Relaxed structures: HfCo4Ga3

In HfCo4Ga3, one Hf atom in 4 was replaced by Sc or W. All runs used one cell of 32 atoms, in which the atoms and the lattice relaxed.

Sc substituting for Hf in HfCo4Ga3 (P4/mmm), 1 in 4, relaxed in r2SCAN (VASP):
{"group": "I4/mmm", "cell": {"a": 8.109, "c": 12.012}, "sites": [["Co", "16n", 0, 0.2496, 0.3675], ["Co", "16n", 0, 0.2512, 0.133], ["Ga", "4d", 0, 0.5, 0.25], ["Ga", "4e", 0, 0, 0.2488], ["Ga", "8f", 0.25, 0.25, 0.25], ["Ga", "8h", 0.2485, 0.2485, 0], ["Hf", "2b", 0, 0, 0.5], ["Hf", "4c", 0, 0.5, 0], ["Sc", "2a", 0, 0, 0]]}

Sc substituting for Hf in HfCo4Ga3 (P4/mmm), 1 in 4, relaxed in PBEsol (VASP):
{"group": "I4/mmm", "cell": {"a": 8.09, "c": 11.952}, "sites": [["Co", "16n", 0, 0.2496, 0.3676], ["Co", "16n", 0, 0.251, 0.1328], ["Ga", "4d", 0, 0.5, 0.25], ["Ga", "4e", 0, 0, 0.2488], ["Ga", "8f", 0.25, 0.25, 0.25], ["Ga", "8h", 0.2484, 0.2484, 0], ["Hf", "2b", 0, 0, 0.5], ["Hf", "4c", 0, 0.5, 0], ["Sc", "2a", 0, 0, 0]]}

W substituting for Hf in HfCo4Ga3 (P4/mmm), 1 in 4, spin-polarized, relaxed in r2SCAN (VASP):
{"group": "I4/mmm", "cell": {"a": 8.271, "c": 11.63}, "sites": [["Co", "16n", 0, 0.2441, 0.1274], ["Co", "16n", 0, 0.2499, 0.3663], ["Ga", "4d", 0, 0.5, 0.25], ["Ga", "4e", 0, 0, 0.2495], ["Ga", "8f", 0.25, 0.25, 0.25], ["Ga", "8h", 0.2495, 0.2495, 0.5], ["Hf", "2b", 0, 0, 0.5], ["Hf", "4c", 0, 0.5, 0], ["W", "2a", 0, 0, 0]]}

W substituting for Hf in HfCo4Ga3 (P4/mmm), 1 in 4, spin-polarized, relaxed in PBEsol (VASP):
{"group": "I4/mmm", "cell": {"a": 8.235, "c": 11.528}, "sites": [["Co", "16n", 0, 0.244, 0.1275], ["Co", "16n", 0, 0.2501, 0.3665], ["Ga", "4d", 0, 0.5, 0.25], ["Ga", "4e", 0, 0, 0.2495], ["Ga", "8f", 0.25, 0.25, 0.25], ["Ga", "8h", 0.2495, 0.2495, 0.5], ["Hf", "2b", 0, 0, 0.5], ["Hf", "4c", 0, 0.5, 0], ["W", "2a", 0, 0, 0]]}
